Crystal record: CuCo4FeS8 (F-43m)

CuCo4FeS8 was derived from CuCr4FeS8 (F-43m) by replacing Cr by Ni, then replacing Ni by Co.

Structure relaxed by PBEsol in the program Quantum ESPRESSO. Also run on that structure: r2SCAN (VASP). Relaxed separately: the machine-learned potential MACE-MPA-0 and BLYP (VASP).

Computing times, on virtual CPUs of a shared server
Method | k-points | One run
PBEsol (Quantum ESPRESSO) | 6×6×6 | 4 min on 8 CPUs
BLYP (VASP) | 6×6×6 | not given
r2SCAN (VASP) | 6×6×6 | not given
MACE-MPA-0 | n/a | under 1 s on 1 CPU
One run is the wall time to compute the 14-atom cell from scratch, at fixed geometry with those k-points, plus any analysis of its bands, orbitals and charges, which differs between methods.

The density of states is a broadened average over interpolated bands, and can be 20% or more from the value at the Fermi level itself. The properties listed below are for a state with no moment on Co or Fe. The formation energy's elemental references include the S8 molecule.

The crystal is cubic (F-43m). Its primitive cell in fractional coordinates:
a, b, c = 6.526, 6.526, 6.526 Å; α, β, γ = 60°, 60°, 60°
S 0.8689 0.3933 0.8689
S 0.8689 0.8689 0.3933
S 0.8689 0.8689 0.8689
S 0.3933 0.8689 0.8689
S 0.3876 0.8373 0.3876
S 0.3876 0.3876 0.8373
S 0.8373 0.3876 0.3876
S 0.3876 0.3876 0.3876
Co 0.1241 0.6253 0.6253
Co 0.6253 0.6253 0.6253
Co 0.6253 0.1241 0.6253
Co 0.6253 0.6253 0.1241
Fe 0 0 0
Cu 0.25 0.25 0.25

Property | Method and value
Formation energy (eV/atom) | PBEsol gives −0.538, MACE-MPA-0 gives −0.423, BLYP gives −0.385
Volume per atom (Å³) | PBEsol gives 14.04, MACE-MPA-0 gives 14.64, BLYP gives 15.84
Bulk modulus (GPa) | MACE-MPA-0 gives 131
Density of states within 0.4 eV of E_F (states/eV per atom) | PBEsol gives 0.57, r2SCAN gives 0.49, BLYP gives 0.65

It has no band gap in PBEsol, and the states at the Fermi level are mainly Co d and Fe d.

At 0 K, MACE-MPA-0 finds no imaginary vibration at the zone centre.